Relaxed structures from a DFT study of interstitial Al in C (Fd-3m)

They can include metastable forms and reference structures, such as a clean host or a free molecule. Learned potentials proposed many of the starting structures, and made any amorphous part.

A periodic cell (AlC280, charge +3), relaxed in r2SCAN:
281
Lattice="0 -7.1195 10.6792 -7.1195 -10.6792 0 10.6792 0 -7.1195" pbc="T T T"
C 9.346 -1.36 -6.65
C 4.029 -10.236 -6.65
C 3.127 -9.347 -5.764
C 4.897 -7.564 -5.784
C 6.675 -5.786 -5.786
C 8.455 -4.011 -5.783
C 8.457 -0.457 -5.764
C 2.227 -10.236 -4.883
C 4.01 -8.452 -4.887
C 5.784 -6.674 -4.897
C 7.564 -4.897 -4.897
C 5.782 -3.116 -4.896
C 9.345 -3.122 -4.891
C 7.562 -1.34 -4.887
C 3.117 -11.124 -4.001
C 1.334 -9.343 -3.998
C 4.896 -9.345 -4.003
C 3.113 -7.564 -4.002
C 6.673 -7.567 -4.011
C 4.891 -5.785 -4.011
C 6.672 -4.005 -4.01
C 4.895 -2.226 -4.005
C 8.455 -2.225 -4.005
C 6.673 -0.445 -4
C 2.224 -12.009 -3.119
C 0.443 -10.232 -3.113
C 4.005 -10.234 -3.113
C 2.223 -8.453 -3.112
C 5.783 -8.456 -3.12
C 0.444 -6.674 -3.111
C 3.999 -6.673 -3.12
C 7.562 -6.678 -3.128
C 2.225 -4.895 -3.115
C 5.777 -4.894 -3.125
C 4.005 -3.116 -3.117
C 7.562 -3.11 -3.123
C 5.783 -1.335 -3.114
C 3.119 -12.892 -2.237
C -2.224 -11.124 -2.224
C 1.334 -11.119 -2.227
C 4.895 -11.124 -2.227
C -0.446 -9.343 -2.223
C 3.112 -9.344 -2.226
C 1.332 -7.564 -2.224
C 4.882 -7.568 -2.237
C -0.445 -5.786 -2.222
C 3.109 -5.786 -2.228
C 6.661 -5.788 -2.247
C 1.337 -4.01 -2.224
C 4.892 -4.005 -2.229
C 8.457 -3.993 -2.246
C 3.12 -2.228 -2.225
C 6.674 -2.222 -2.228
C 2.226 -13.77 -1.359
C 7.564 -8.478 -1.359
C 5.761 -6.676 -1.359
C 7.548 -4.879 -1.375
C 0.442 -12.005 -1.341
C 4.007 -12.009 -1.338
C -1.336 -10.232 -1.335
C 2.223 -10.231 -1.337
C 5.783 -10.239 -1.337
C -3.111 -8.454 -1.333
C 0.444 -8.454 -1.334
C 3.998 -8.457 -1.338
C -1.334 -6.675 -1.333
C 2.221 -6.676 -1.336
C 0.446 -4.899 -1.333
C 3.996 -4.894 -1.342
C 2.23 -3.122 -1.337
C 5.78 -3.111 -1.34
C 4.007 -1.335 -1.336
C 8.453 -5.783 -0.584
C 3.168 -14.631 -0.498
C 1.337 -12.883 -0.458
C 6.622 -7.616 -0.498
C 4.873 -5.788 -0.458
C 6.669 -4 -0.45
C 4.907 -12.892 -0.449
C -3.998 -11.126 -0.442
C -0.447 -11.118 -0.446
C 3.114 -11.12 -0.449
C 4.882 -9.355 -0.449
C -2.223 -9.343 -0.444
C 1.332 -9.343 -0.446
C -3.999 -7.563 -0.443
C -0.445 -7.565 -0.445
C 3.107 -7.567 -0.448
C -2.223 -5.786 -0.444
C 1.334 -5.787 -0.445
C -0.442 -4.012 -0.442
C 3.112 -4.007 -0.446
C 1.348 -2.238 -0.441
C 4.893 -2.222 -0.445
C 7.458 -6.779 0.341
C 9.449 -4.787 0.339
C 0.429 -13.755 0.428
C 4.029 -13.77 0.444
C -1.341 -12.005 0.443
C 2.226 -12.002 0.442
C 5.79 -12.01 0.446
C -3.112 -10.233 0.445
C 0.443 -10.231 0.444
C 3.999 -10.238 0.445
C -1.334 -8.454 0.444
C 2.22 -8.456 0.444
C 5.761 -8.478 0.444
C -3.112 -6.674 0.446
C 0.445 -6.676 0.444
C 3.992 -6.678 0.442
C -1.333 -4.899 0.446
C 2.223 -4.897 0.444
C 5.746 -4.879 0.428
C 0.448 -3.122 0.447
C 3.997 -3.109 0.442
C 2.23 -1.337 0.447
C -4.885 -8.452 0.451
C 1.335 -14.546 1.333
C -4.007 -12.902 1.336
C -0.458 -12.882 1.337
C 3.126 -12.884 1.332
C -5.772 -11.128 1.348
C -2.227 -11.119 1.335
C 1.333 -11.117 1.334
C 4.894 -11.124 1.334
C 6.662 -9.365 1.332
C -4 -9.344 1.337
C -0.446 -9.343 1.333
C 3.109 -9.346 1.334
C 8.454 -7.703 1.337
C -2.224 -7.565 1.333
C 1.333 -7.565 1.333
C 4.873 -7.577 1.332
C -0.444 -5.787 1.334
C 3.108 -5.786 1.334
C 6.537 -5.785 1.335
Al 8.457 -5.786 1.333
C 10.373 -5.783 1.335
C 1.337 -4.008 1.335
C 4.874 -3.993 1.337
C -0.44 -2.238 1.347
C 4.045 -15.558 2.241
C -1.358 -13.771 2.225
C 2.24 -13.755 2.24
C -6.672 -12.016 2.23
C -3.119 -12.009 2.224
C 0.442 -12.002 2.227
C 4.009 -12.006 2.227
C -4.889 -10.233 2.23
C -1.335 -10.232 2.223
C 2.223 -10.232 2.225
C 5.779 -10.242 2.228
C -3.113 -8.455 2.223
C 0.445 -8.455 2.222
C 3.995 -8.461 2.227
C 7.548 -8.494 2.241
C -1.334 -6.677 2.221
C 2.223 -6.677 2.223
C 5.745 -6.691 2.241
C 0.447 -4.897 2.222
C 3.994 -4.893 2.226
C 2.224 -3.115 2.224
C 0.341 -15.472 2.328
C 9.449 -6.78 2.333
C 3.118 -14.68 3.119
C -5.782 -12.904 3.114
C -2.236 -12.892 3.118
C 1.331 -12.883 3.127
C 4.897 -12.902 3.115
C -4.004 -11.124 3.115
C -0.447 -11.118 3.117
C 3.114 -11.119 3.116
C 6.674 -11.13 3.117
C 8.458 -9.366 3.128
C -2.225 -9.346 3.11
C 1.334 -9.343 3.114
C 4.891 -9.347 3.115
C -0.444 -7.566 3.109
C 3.109 -7.566 3.116
C 6.669 -7.57 3.12
C -2.225 -5.786 3.108
C 1.337 -5.786 3.11
C 4.874 -5.782 3.127
C -0.441 -4.006 3.111
C 3.112 -4.002 3.114
C -0.497 -14.632 3.166
C 1.335 -16.465 3.253
C -1.358 -15.573 4.028
C 2.24 -15.558 4.044
C -3.119 -13.792 4.006
C 0.444 -13.771 4.028
C 4.008 -13.79 4.008
C -4.894 -12.014 4.005
C -1.336 -12.009 4.006
C 2.226 -12.005 4.011
C 5.784 -12.015 4.006
C -3.113 -10.239 3.999
C 0.446 -10.232 4.005
C 4.004 -10.233 4.007
C 7.563 -10.244 4.011
C -1.332 -8.461 3.995
C 2.224 -8.456 4.005
C 5.78 -8.459 4.009
C 0.451 -6.678 3.995
C 3.997 -6.678 4.01
C 7.548 -6.691 4.044
C -1.332 -4.894 3.993
C 2.229 -4.896 3.999
C 0.448 -3.113 3.999
C -0.458 -16.461 4.916
C -2.236 -14.679 4.907
C 1.331 -14.671 4.916
C -4.004 -12.902 4.894
C -0.449 -12.892 4.907
C 3.114 -12.9 4.897
C -2.226 -11.126 4.893
C 1.334 -11.119 4.898
C 4.894 -11.124 4.894
C -4.008 -9.356 4.882
C -0.445 -9.345 4.892
C 3.114 -9.344 4.896
C 6.674 -9.348 4.897
C -2.228 -7.577 4.873
C 1.337 -7.564 4.893
C 4.892 -7.565 4.898
C -0.433 -5.782 4.873
C 3.115 -5.784 4.895
C 1.347 -4.001 4.883
C -1.319 -6.69 5.745
C -3.118 -15.574 5.79
C 0.442 -15.571 5.797
C -4.889 -13.791 5.782
C -1.337 -13.791 5.792
C 2.226 -13.787 5.793
C -3.114 -12.015 5.785
C 0.446 -12.009 5.791
C 4.004 -12.013 5.784
C -1.332 -10.242 5.779
C 2.226 -10.233 5.785
C 0.449 -8.458 5.782
C 4.005 -8.457 5.785
C 2.233 -6.677 5.78
C 5.778 -6.676 5.794
C 0.469 -4.894 5.761
C -2.227 -16.463 6.681
C -4 -14.68 6.675
C -0.448 -14.681 6.682
C -2.225 -12.903 6.677
C 1.333 -12.901 6.68
C -4.004 -11.127 6.672
C -0.445 -11.127 6.677
C 3.114 -11.124 6.674
C -2.228 -9.364 6.663
C 1.338 -9.346 6.676
C -0.441 -7.568 6.671
C 3.12 -7.566 6.675
C 1.355 -5.781 6.663
C -1.319 -8.493 7.55
C 0.484 -6.69 7.55
C -3.113 -17.354 7.566
C -4.882 -15.571 7.563
C -1.336 -15.573 7.569
C -3.111 -13.793 7.567
C -1.333 -12.017 7.567
C -3.116 -10.246 7.563
C 0.452 -10.243 7.564
C 2.234 -8.461 7.563
C -3.998 -16.463 8.456
C -5.763 -14.671 8.452
C -2.224 -14.683 8.457
C -4 -12.902 8.455
C -2.223 -11.131 8.456
C -0.432 -9.365 8.458
C 1.356 -7.577 8.458
C -4.882 -17.356 9.348
C -4.885 -13.788 9.347
C -3.113 -12.016 9.346
C -1.331 -10.247 9.348
C 0.47 -8.479 9.346
C -5.763 -16.467 10.247
C -0.391 -7.617 10.288

A periodic cell (AlC280, charge +1), relaxed in r2SCAN with forces of up to 0.10 eV/Å left:
281
Lattice="0 -7.1195 10.6792 -7.1195 -10.6792 0 10.6792 0 -7.1195" pbc="T T T"
C 3.999 -10.224 -6.674
C 9.333 -1.338 -6.668
C 3.101 -9.338 -5.785
C 4.891 -7.563 -5.788
C 6.675 -5.785 -5.787
C 8.455 -4.005 -5.787
C 8.439 -0.467 -5.754
C 2.216 -10.232 -4.89
C 3.998 -8.449 -4.897
C 5.784 -6.675 -4.899
C 7.566 -4.895 -4.899
C 5.783 -3.122 -4.89
C 9.344 -3.114 -4.899
C 7.558 -1.35 -4.877
C 3.113 -11.116 -4.01
C 1.328 -9.339 -4
C 4.89 -9.339 -4.011
C 3.111 -7.561 -4.004
C 6.676 -7.566 -4.015
C 4.895 -5.787 -4.006
C 6.675 -4.009 -4.005
C 4.895 -2.232 -3.997
C 8.454 -2.229 -4.002
C 6.668 -0.451 -3.991
C 2.226 -12.004 -3.125
C 0.441 -10.229 -3.113
C 4.004 -10.227 -3.119
C 5.785 -8.454 -3.124
C 2.222 -8.45 -3.114
C 0.444 -6.671 -3.108
C 4.006 -6.674 -3.115
C 7.57 -6.679 -3.131
C 2.231 -4.898 -3.109
C 5.787 -4.899 -3.116
C 4.009 -3.122 -3.108
C 7.567 -3.118 -3.117
C 5.783 -1.343 -3.105
C 3.123 -12.888 -2.247
C -2.225 -11.128 -2.218
C 1.336 -11.112 -2.235
C 4.896 -11.117 -2.233
C -0.448 -9.342 -2.221
C 3.115 -9.338 -2.229
C 1.334 -7.561 -2.222
C 4.895 -7.562 -2.228
C -0.445 -5.782 -2.221
C 3.121 -5.787 -2.219
C 6.676 -5.79 -2.237
C 1.342 -4.009 -2.223
C 4.902 -4.012 -2.216
C 8.466 -4 -2.242
C 3.12 -2.23 -2.221
C 6.679 -2.23 -2.219
C 2.243 -13.77 -1.371
C 0.451 -11.998 -1.352
C 7.568 -8.486 -1.376
C 7.575 -4.901 -1.362
C 4.011 -12.003 -1.345
C -1.335 -10.234 -1.332
C 2.227 -10.226 -1.341
C 5.788 -10.233 -1.344
C -3.115 -8.452 -1.332
C 0.444 -8.453 -1.334
C 4.006 -8.451 -1.337
C -1.334 -6.672 -1.332
C 2.226 -6.674 -1.333
C 5.788 -6.674 -1.337
C 0.448 -4.895 -1.333
C 4.011 -4.897 -1.324
C 2.228 -3.117 -1.333
C 5.793 -3.128 -1.321
C 4.008 -1.339 -1.331
C 8.523 -5.819 -0.594
C 3.206 -14.639 -0.534
C 1.344 -12.87 -0.481
C 4.915 -12.884 -0.455
C 3.121 -11.113 -0.454
C 4.897 -9.343 -0.451
C 6.674 -7.603 -0.495
C -4.003 -11.124 -0.444
C -0.442 -11.123 -0.448
C -2.225 -9.343 -0.446
C 1.335 -9.342 -0.448
C -4.003 -7.561 -0.445
C -0.444 -7.563 -0.446
C 3.114 -7.565 -0.445
C -2.223 -5.783 -0.445
C 1.336 -5.785 -0.445
C 4.899 -5.788 -0.421
C -0.444 -4.005 -0.445
C 3.115 -4.003 -0.439
C 6.694 -4.021 -0.417
C 1.336 -2.224 -0.445
C 4.898 -2.229 -0.438
C 7.661 -6.843 0.258
C 9.507 -4.793 0.305
C 0.482 -13.759 0.413
C 4.043 -13.763 0.428
C -1.329 -12.017 0.445
C 2.237 -11.997 0.433
C 5.796 -12.002 0.441
C -3.113 -10.234 0.443
C 0.447 -10.233 0.44
C 4.009 -10.229 0.44
C -4.894 -8.451 0.444
C -1.334 -8.455 0.442
C 2.224 -8.456 0.442
C 5.785 -8.46 0.442
C -3.113 -6.673 0.444
C 0.446 -6.675 0.443
C -1.333 -4.894 0.443
C 2.224 -4.894 0.445
C 0.444 -3.113 0.443
C 2.219 -1.327 0.444
C 4 -6.681 0.452
C 5.737 -4.871 0.508
C 3.989 -3.099 0.453
C 1.511 -14.506 1.184
C -4.016 -12.892 1.334
C -0.434 -12.904 1.34
C 3.154 -12.864 1.328
C -5.79 -11.115 1.332
C -2.223 -11.125 1.332
C 1.337 -11.122 1.329
C 4.907 -11.111 1.332
C 3.108 -9.351 1.334
C -4.005 -9.343 1.33
C -0.443 -9.346 1.329
C 6.674 -9.348 1.329
C -2.223 -7.565 1.329
C 1.336 -7.567 1.33
C 4.868 -7.592 1.342
C 8.479 -7.644 1.285
C -0.443 -5.785 1.329
C 3.11 -5.785 1.338
C 10.305 -5.764 1.306
Al 8.225 -5.555 1.299
C 1.335 -4.002 1.331
C -0.447 -2.223 1.332
C 4.856 -3.972 1.353
C 6.391 -5.677 1.613
C 4.021 -15.559 2.226
C -1.359 -13.766 2.245
C 2.269 -13.752 2.2
C -6.678 -12.006 2.219
C -3.123 -12.005 2.223
C 0.449 -12.012 2.222
C 4.026 -11.993 2.219
C -4.898 -10.227 2.22
C -1.332 -10.237 2.217
C 2.224 -10.238 2.221
C 5.788 -10.232 2.224
C -3.113 -8.456 2.217
C 0.449 -8.459 2.217
C 3.988 -8.473 2.226
C 7.554 -8.465 2.22
C -1.331 -6.677 2.216
C 2.225 -6.678 2.22
C 9.361 -6.709 2.242
C 0.449 -4.894 2.216
C 3.981 -4.89 2.241
C 2.22 -3.108 2.222
C 5.69 -6.737 2.282
C 7.175 -4.997 2.555
C 3.105 -14.678 3.104
C -5.786 -12.896 3.105
C -2.239 -12.884 3.121
C 1.335 -12.9 3.107
C 4.897 -12.899 3.112
C -4.009 -11.12 3.105
C -0.443 -11.124 3.112
C 3.118 -11.122 3.113
C 6.675 -11.124 3.114
C -2.221 -9.35 3.101
C 4.888 -9.352 3.119
C 1.335 -9.349 3.111
C 8.452 -9.347 3.113
C -0.437 -7.569 3.1
C 3.104 -7.573 3.119
C 6.649 -7.586 3.134
C -2.22 -5.786 3.103
C 1.344 -5.785 3.101
C -0.439 -4.001 3.102
C 3.107 -3.997 3.117
C -0.534 -14.601 3.227
C 4.827 -5.795 3.174
C 1.238 -16.484 3.251
C 2.195 -15.561 4.017
C -3.126 -13.785 4.014
C 0.433 -13.762 4.032
C 4.001 -13.794 4.002
C -4.896 -12.007 3.998
C -1.337 -12.006 4.008
C 2.227 -12.015 4.001
C 5.786 -12.015 4.005
C -3.114 -10.239 3.989
C 0.449 -10.238 4.001
C 4.004 -10.24 4.007
C 7.562 -10.237 4.006
C -1.326 -8.465 3.984
C 2.224 -8.463 4.003
C 5.773 -8.471 4.019
C 0.464 -6.679 3.98
C 3.969 -6.682 4.036
C -1.323 -4.895 3.985
C 2.231 -4.891 3.996
C 0.451 -3.107 3.988
C -1.411 -15.558 4.087
C 7.527 -6.718 4.073
C -0.406 -5.785 4.849
C -0.482 -16.465 4.941
C -2.267 -14.674 4.943
C 1.317 -14.669 4.909
C -4.006 -12.893 4.893
C -0.448 -12.884 4.915
C 3.112 -12.905 4.894
C -2.224 -11.122 4.889
C 1.338 -11.126 4.895
C 4.894 -11.129 4.897
C -4.002 -9.358 4.871
C 6.669 -9.354 4.903
C -0.44 -9.35 4.886
C 3.116 -9.349 4.896
C -2.212 -7.581 4.859
C 1.341 -7.569 4.888
C 4.882 -7.571 4.91
C 3.098 -5.785 4.911
C 1.359 -3.996 4.867
C -1.278 -6.693 5.713
C 0.494 -4.887 5.734
C -3.139 -15.571 5.813
C 0.431 -15.569 5.801
C -4.886 -13.784 5.778
C -1.345 -13.784 5.803
C 2.22 -13.789 5.79
C -3.112 -12.008 5.783
C 0.446 -12.006 5.795
C 4.006 -12.018 5.785
C -1.329 -10.241 5.777
C 2.231 -10.24 5.785
C 0.459 -8.464 5.774
C 4.002 -8.463 5.794
C 2.225 -6.679 5.788
C 5.765 -6.68 5.811
C -2.238 -16.464 6.694
C -4.012 -14.676 6.686
C -0.453 -14.678 6.688
C -2.227 -12.896 6.683
C 1.335 -12.9 6.682
C -3.999 -11.118 6.669
C -0.44 -11.123 6.678
C 3.119 -11.129 6.677
C -2.217 -9.36 6.657
C 1.344 -9.351 6.673
C -0.422 -7.576 6.655
C 3.116 -7.568 6.68
C 1.35 -5.78 6.663
C -1.297 -8.495 7.546
C 0.468 -6.682 7.547
C -3.119 -17.357 7.576
C -4.892 -15.569 7.569
C -1.341 -15.572 7.575
C -3.115 -13.788 7.572
C -1.333 -12.011 7.569
C -3.109 -10.236 7.559
C 0.458 -10.243 7.566
C 2.231 -8.461 7.566
C -5.772 -14.669 8.45
C -4.005 -16.463 8.46
C -2.227 -14.68 8.46
C -4 -12.896 8.455
C -2.223 -11.123 8.455
C -0.426 -9.362 8.451
C 1.345 -7.568 8.453
C -4.892 -17.353 9.346
C -4.888 -13.786 9.345
C -3.112 -12.011 9.346
C -1.332 -10.237 9.344
C 0.45 -8.458 9.34
C -5.781 -16.46 10.234
C -0.441 -7.57 10.246

A periodic cell (AlC280, charge -2, net moment 1 μB), relaxed in r2SCAN:
281
Lattice="0 -7.1195 10.6792 -7.1195 -10.6792 0 10.6792 0 -7.1195" pbc="T T T"
C 3.986 -10.221 -6.676
C 9.341 -1.349 -6.676
C 3.091 -9.333 -5.785
C 4.886 -7.56 -5.786
C 6.674 -5.792 -5.782
C 8.459 -4.019 -5.781
C 8.441 -0.471 -5.788
C 2.19 -10.215 -4.901
C 3.992 -8.445 -4.894
C 5.781 -6.676 -4.892
C 7.567 -4.906 -4.889
C 5.787 -3.148 -4.88
C 9.346 -3.121 -4.893
C 7.565 -1.37 -4.89
C 3.087 -11.101 -4.011
C 1.307 -9.312 -4.006
C 4.882 -9.331 -4.008
C 3.114 -7.55 -4.001
C 6.671 -7.562 -4.003
C 4.895 -5.788 -3.998
C 6.678 -4.022 -3.994
C 4.884 -2.279 -3.971
C 8.456 -2.239 -4.003
C 6.665 -0.501 -3.995
C 2.219 -12.01 -3.12
C 0.429 -10.228 -3.126
C 3.989 -10.218 -3.118
C 2.223 -8.439 -3.103
C 5.78 -8.45 -3.114
C 4.005 -6.672 -3.106
C 7.565 -6.676 -3.112
C 2.231 -4.883 -3.104
C 5.786 -4.904 -3.105
C 4.002 -3.139 -3.093
C 7.568 -3.126 -3.109
C 5.782 -1.371 -3.094
C 0.493 -6.608 -3.015
C 3.116 -12.901 -2.233
C -2.226 -11.141 -2.211
C 1.33 -11.118 -2.235
C 4.881 -11.108 -2.237
C -0.436 -9.34 -2.21
C 3.111 -9.33 -2.223
C 4.895 -7.56 -2.219
C 1.361 -7.543 -2.183
C 3.119 -5.78 -2.212
C 6.675 -5.789 -2.218
C -0.435 -5.747 -2.185
C 1.331 -3.994 -2.22
C 4.894 -4.018 -2.209
C 8.458 -4.01 -2.222
C 3.108 -2.226 -2.222
C 6.676 -2.24 -2.216
C 2.231 -13.792 -1.342
C 0.447 -12.009 -1.343
C 4.008 -12.014 -1.345
C -1.331 -10.226 -1.337
C 2.225 -10.228 -1.339
C 5.78 -10.234 -1.343
C 7.562 -8.454 -1.336
C -3.115 -8.449 -1.336
C 0.46 -8.449 -1.319
C 4.007 -8.449 -1.328
C -1.328 -6.667 -1.322
C 2.245 -6.669 -1.308
C 5.785 -6.675 -1.326
C 0.443 -4.876 -1.316
C 4.005 -4.896 -1.324
C 7.564 -4.897 -1.331
C 2.215 -3.106 -1.337
C 5.783 -3.117 -1.331
C 4.001 -1.327 -1.34
C 3.124 -14.685 -0.456
C 1.341 -12.9 -0.456
C 4.908 -12.913 -0.461
C -4.015 -11.107 -0.456
C -0.442 -11.104 -0.461
C 3.118 -11.124 -0.453
C -2.227 -9.331 -0.452
C 3.106 -3.991 -0.455
C 1.321 -2.212 -0.452
C 4.888 -2.196 -0.47
C 1.345 -9.337 -0.439
C 4.897 -9.346 -0.448
C -4.01 -7.563 -0.447
C -0.437 -7.558 -0.436
C 3.132 -7.555 -0.422
C 6.673 -7.566 -0.44
C -2.224 -5.787 -0.441
C 1.334 -5.773 -0.443
C 4.895 -5.784 -0.431
C 8.455 -5.786 -0.444
C -0.448 -3.999 -0.444
C 6.671 -4.005 -0.441
C 0.449 -13.782 0.427
C 4.011 -13.795 0.434
C -1.334 -11.973 0.408
C 2.229 -12.011 0.436
C 5.788 -12.025 0.432
C -3.121 -10.208 0.427
C 0.451 -10.223 0.44
C 4.008 -10.24 0.439
C 5.787 -8.468 0.444
C -4.905 -8.447 0.441
C -1.332 -8.447 0.444
C -3.116 -6.677 0.446
C -1.332 -4.9 0.449
C 2.207 -4.889 0.431
C 9.351 -4.89 0.433
C 0.424 -3.106 0.433
C 3.997 -3.063 0.398
C 2.207 -1.308 0.428
C 2.238 -8.451 0.453
C 0.454 -6.669 0.452
C 4.02 -6.667 0.472
C 7.557 -6.674 0.451
C 5.771 -4.889 0.454
C 1.345 -14.683 1.316
C -4.03 -12.862 1.299
C 3.116 -12.905 1.326
C -0.44 -12.846 1.279
C -5.805 -11.104 1.328
C -2.232 -11.083 1.3
C 1.341 -11.113 1.327
C 4.896 -11.14 1.324
C 6.681 -9.384 1.311
C -4.014 -9.33 1.328
C -0.441 -9.334 1.331
C 3.123 -9.349 1.336
C -2.225 -7.563 1.335
C 1.351 -7.557 1.343
C 8.453 -7.578 1.328
C -0.441 -5.785 1.338
C 10.226 -5.783 1.332
C 3.118 -5.75 1.333
C 1.302 -3.984 1.306
C 4.859 -3.938 1.268
C -0.454 -2.22 1.331
C 4.907 -7.58 1.357
C 6.661 -5.788 1.359
C -1.307 -13.7 2.136
C 3.874 -4.725 2.088
C 3.994 -15.569 2.223
C 2.223 -13.788 2.217
C -6.705 -11.986 2.22
C -3.124 -11.954 2.172
C 0.449 -11.988 2.207
C 4.005 -12.022 2.217
C 5.786 -10.266 2.213
C -4.909 -10.216 2.218
C -1.337 -10.219 2.213
C 2.23 -10.233 2.221
C 4.013 -8.476 2.23
C 7.599 -8.543 2.188
C -3.119 -8.448 2.223
C 0.452 -8.449 2.224
C -1.332 -6.676 2.225
C 2.249 -6.665 2.234
C 9.326 -6.671 2.228
C 0.447 -4.889 2.219
C 7.555 -4.868 2.21
C 2.139 -3.055 2.171
C 5.843 -6.786 2.263
C -0.377 -14.56 2.999
C -2.26 -12.83 3.046
C 6.741 -7.726 3.049
C 3.016 -3.899 3.007
C 1.291 -16.465 3.126
C 3.098 -14.682 3.114
C -5.823 -12.865 3.095
C 1.344 -12.873 3.108
C 4.892 -12.91 3.112
C -4.017 -11.099 3.098
C -0.451 -11.115 3.106
C 3.116 -11.13 3.111
C 6.677 -11.145 3.111
C 4.894 -9.392 3.112
C 8.472 -9.382 3.107
C -2.227 -9.336 3.109
C 1.334 -9.348 3.114
C -0.439 -7.562 3.114
C 3.13 -7.588 3.126
C -2.221 -5.79 3.118
C 1.35 -5.779 3.113
C -0.442 -4.006 3.113
Al -2.075 -15.133 3.534
C 5.26 -6.234 3.501
C -3.244 -13.653 3.826
C 7.549 -6.811 3.949
C 2.196 -15.565 4.02
C 3.998 -13.792 4.004
C 0.452 -13.75 3.98
C -4.919 -11.986 3.994
C -1.352 -12.005 3.992
C 2.23 -12.003 3.999
C 5.784 -12.027 4.005
C 3.999 -10.262 4.005
C 7.573 -10.266 4.006
C -3.121 -10.224 3.997
C 0.439 -10.234 4
C 5.785 -8.563 4.01
C -1.334 -8.451 4.002
C 2.222 -8.472 4.007
C 0.454 -6.672 4.002
C -1.331 -4.897 4.005
C 2.246 -4.875 3.976
C 0.445 -3.106 3.995
C 4.032 -6.813 4.076
C 6.322 -6.249 4.576
C -4.004 -12.895 4.85
C 1.364 -14.612 4.91
C -0.454 -12.894 4.9
C 3.126 -12.885 4.898
C -2.23 -11.119 4.885
C 1.325 -11.128 4.896
C 4.896 -11.14 4.901
C 3.086 -9.394 4.907
C 6.68 -9.398 4.903
C -4.009 -9.34 4.891
C -0.446 -9.342 4.891
C -2.224 -7.565 4.894
C 1.341 -7.567 4.893
C -0.438 -5.785 4.892
C 3.159 -5.795 4.892
C 1.352 -4.005 4.88
C 4.811 -7.761 4.975
C -0.667 -15.677 5.112
C -1.847 -14.946 5.323
C -4.869 -13.803 5.761
C 2.248 -13.752 5.789
C -3.114 -12.021 5.765
C 0.44 -12.006 5.785
C 4.011 -12.014 5.79
C 2.206 -10.257 5.788
C -1.338 -10.232 5.778
C 3.955 -8.565 5.833
C 0.445 -8.454 5.781
C 5.7 -6.889 5.805
C -1.333 -6.674 5.782
C 2.235 -6.677 5.782
C 0.457 -4.893 5.773
C -3.056 -15.639 5.871
C 0.48 -15.377 5.886
C -1.28 -13.746 5.909
C -2.226 -16.554 6.729
C -3.977 -14.697 6.674
C -2.223 -12.884 6.692
C 1.348 -12.876 6.696
C -4.004 -11.137 6.654
C -0.45 -11.117 6.676
C 3.114 -11.13 6.685
C -2.228 -9.348 6.667
C 1.325 -9.349 6.675
C -0.445 -7.565 6.67
C 3.103 -7.593 6.689
C 1.342 -5.785 6.67
C -0.358 -14.558 6.836
C -3.118 -10.254 7.545
C -3.117 -17.396 7.598
C -4.888 -15.576 7.561
C -1.301 -15.574 7.606
C -3.106 -13.794 7.567
C -1.336 -11.999 7.579
C 0.439 -10.231 7.565
C -1.336 -8.455 7.557
C 2.21 -8.461 7.57
C 0.442 -6.672 7.561
C -5.786 -14.686 8.449
C -4.008 -16.47 8.458
C -2.218 -14.684 8.464
C -4.003 -12.912 8.451
C -2.225 -11.126 8.452
C -0.451 -9.344 8.451
C 1.323 -7.561 8.454
C -4.905 -17.346 9.342
C -4.897 -13.797 9.34
C -3.113 -12.023 9.342
C -1.33 -10.249 9.343
C 0.432 -8.448 9.341
C -5.799 -16.457 10.231
C -0.459 -7.56 10.234
